Relaxed structures: Ga2AlP3

The amount of C in Ga2AlP3 was varied, by putting it in place of one P atom (next to 2 Al, 1 Ga and 1 P) in cells of 24 and 12 atoms. In each cell the atoms and the lattice relaxed.

Ga2AlP3 (C2/m), relaxed in PBE (VASP):
{"group": "C2/m", "cell": {"a": 20.17, "b": 3.888, "c": 6.857, "beta": 109.02}, "sites": [["Al", "4i", 0.0222, 0, 0.6995], ["Ga", "4i", 0.1451, 0.5, 0.3084], ["Ga", "4i", 0.1879, 0.5, 0.6939], ["P", "4i", 0.0189, 0.5, 0.1713], ["P", "4i", 0.1479, 0, 0.8314], ["P", "4i", 0.1862, 0, 0.1744]]}

C substituting for P (next to 2 Al, 1 Ga and 1 P) in Ga2AlP3 (C2/m), 8.33% C, relaxed in PBE (VASP):
24
Lattice="0.0015 7.5873 0.0002 2.225 -3.7934 -6.4414 -9.9369 -1.8987 0.0274" pbc="T T T"
P -7.734 -3.794 -5.588
P -1.073 0.001 -5.387
P -1.057 3.791 -5.362
P -4.395 -1.908 -5.323
P -7.722 -0.001 -5.35
P -4.365 1.91 -5.285
Ga -5.612 -3.793 -4.483
Al 1.143 -0.035 -4.473
Al 1.154 3.83 -4.468
Ga -2.182 -1.896 -4.446
Ga -5.522 -0.001 -4.43
Ga -2.138 1.894 -4.377
Ga -5.496 0.013 -1.958
Ga -5.596 3.784 -2.001
Ga -2.185 5.682 -1.972
Ga -1.867 1.896 -1.887
Al -8.979 -1.633 -1.822
Al -8.999 1.628 -1.828
P -3.264 0.046 -1.108
P -6.708 1.872 -1.074
P -3.319 3.74 -1.14
P 0.049 5.689 -1.13
P -6.669 -1.87 -1.044
C 0.012 1.895 -1.031

C substituting for P (next to 2 Al, 1 Ga and 1 P) in Ga2AlP3 (C2/m), 16.7% C, relaxed in PBE (VASP):
12
Lattice="0 3.7037 0 -2.1918 -0.0001 6.4143 9.7807 -1.8519 -0.029" pbc="T T T"
P -0.039 1.852 0.793
P 6.564 1.852 0.985
P 3.289 0 1.106
Ga 2.059 1.852 1.934
Ga 5.51 0 2.022
Al 8.741 1.852 1.981
Ga 2.105 1.852 4.392
Ga 5.744 0 4.492
Al -1.398 0 4.666
P 4.376 1.852 5.232
P 0.967 0 5.35
C 7.615 0 5.358
